Relaxed structures: SiGe15

One point defect at a time was put into SiGe15: Si-on-Ge antisite (site 4 of 15); Ge vacancy (site 9 of 15); Ge vacancy (site 12 of 15). The perfect cell has 48 atoms. Its lattice was held, and the atoms relaxed.

A neutral Si-on-Ge antisite (site 4 of 15) in SiGe15 (P3m1), 48-atom cell, relaxed in PBEsol (GPAW):
{"group": "P31m", "cell": {"a": 6.933, "c": 26.232}, "sites": [["Ge", "1a", 0, 0, 0.0437], ["Ge", "1a", 0, 0, 0.2028], ["Ge", "1a", 0, 0, 0.2963], ["Ge", "1a", 0, 0, 0.4539], ["Ge", "1a", 0, 0, 0.5475], ["Ge", "1a", 0, 0, 0.7048], ["Ge", "1a", 0, 0, 0.7984], ["Ge", "2b", "1/3", "2/3", 0.0453], ["Ge", "2b", "1/3", "2/3", 0.2024], ["Ge", "2b", "1/3", "2/3", 0.296], ["Ge", "2b", "1/3", "2/3", 0.4539], ["Ge", "2b", "1/3", "2/3", 0.5474], ["Ge", "2b", "1/3", "2/3", 0.7053], ["Ge", "2b", "1/3", "2/3", 0.7992], ["Ge", "2b", "1/3", "2/3", 0.952], ["Ge", "3c", 0, 0.3281, 0.9209], ["Ge", "3c", 0, 0.3334, 0.4223], ["Ge", "3c", 0, 0.3335, 0.3278], ["Ge", "3c", 0, 0.6663, 0.6736], ["Ge", "3c", 0, 0.6665, 0.5791], ["Ge", "3c", 0, 0.6673, 0.1709], ["Ge", "3c", 0, 0.6677, 0.0764], ["Si", "1a", 0, 0, 0.9519], ["Si", "3c", 0, 0.3323, 0.8283]]}

A neutral Ge vacancy (site 9 of 15) in SiGe15 (P3m1), 48-atom cell, spin-polarized, relaxed in PBEsol (GPAW):
{"group": "P31m", "cell": {"a": 6.933, "c": 26.232}, "sites": [["Ge", "1a", 0, 0, 0.0469], ["Ge", "1a", 0, 0, 0.2738], ["Ge", "1a", 0, 0, 0.4521], ["Ge", "1a", 0, 0, 0.5457], ["Ge", "1a", 0, 0, 0.7048], ["Ge", "1a", 0, 0, 0.7998], ["Ge", "1a", 0, 0, 0.9536], ["Ge", "2b", "1/3", "2/3", 0.0535], ["Ge", "2b", "1/3", "2/3", 0.2], ["Ge", "2b", "1/3", "2/3", 0.2934], ["Ge", "2b", "1/3", "2/3", 0.4482], ["Ge", "2b", "1/3", "2/3", 0.5431], ["Ge", "2b", "1/3", "2/3", 0.7048], ["Ge", "2b", "1/3", "2/3", 0.7994], ["Ge", "2b", "1/3", "2/3", 0.9582], ["Ge", "3c", 0, 0.3204, 0.3209], ["Ge", "3c", 0, 0.3272, 0.4165], ["Ge", "3c", 0, 0.3365, 0.9234], ["Ge", "3c", 0, 0.6649, 0.5768], ["Ge", "3c", 0, 0.6661, 0.6722], ["Ge", "3c", 0, 0.6763, 0.085], ["Ge", "3c", 0, 0.7192, 0.1815], ["Si", "3c", 0, 0.3345, 0.83]]}

A neutral Ge vacancy (site 12 of 15) in SiGe15 (P3m1), 48-atom cell, spin-polarized, relaxed in PBEsol (GPAW):
{"group": "P31m", "cell": {"a": 6.933, "c": 26.232}, "sites": [["Ge", "1a", 0, 0, 0.4053], ["Ge", "1a", 0, 0, 0.9211], ["Ge", "2b", "1/3", "2/3", 0.3242], ["Ge", "2b", "1/3", "2/3", 0.4187], ["Ge", "2b", "1/3", "2/3", 0.9212], ["Ge", "3c", 0, 0.3335, 0.176], ["Ge", "3c", 0, 0.334, 0.6707], ["Ge", "3c", 0, 0.3343, 0.0808], ["Ge", "3c", 0, 0.335, 0.5755], ["Ge", "3c", 0, 0.6668, 0.9539], ["Ge", "3c", 0, 0.6668, 0.7977], ["Ge", "3c", 0, 0.667, 0.7032], ["Ge", "3c", 0, 0.6672, 0.048], ["Ge", "3c", 0, 0.6703, 0.5427], ["Ge", "3c", 0, 0.6704, 0.2096], ["Ge", "3c", 0, 0.6748, 0.4483], ["Ge", "3c", 0, 0.7229, 0.3049], ["Si", "1a", 0, 0, 0.8279], ["Si", "2b", "1/3", "2/3", 0.8279]]}
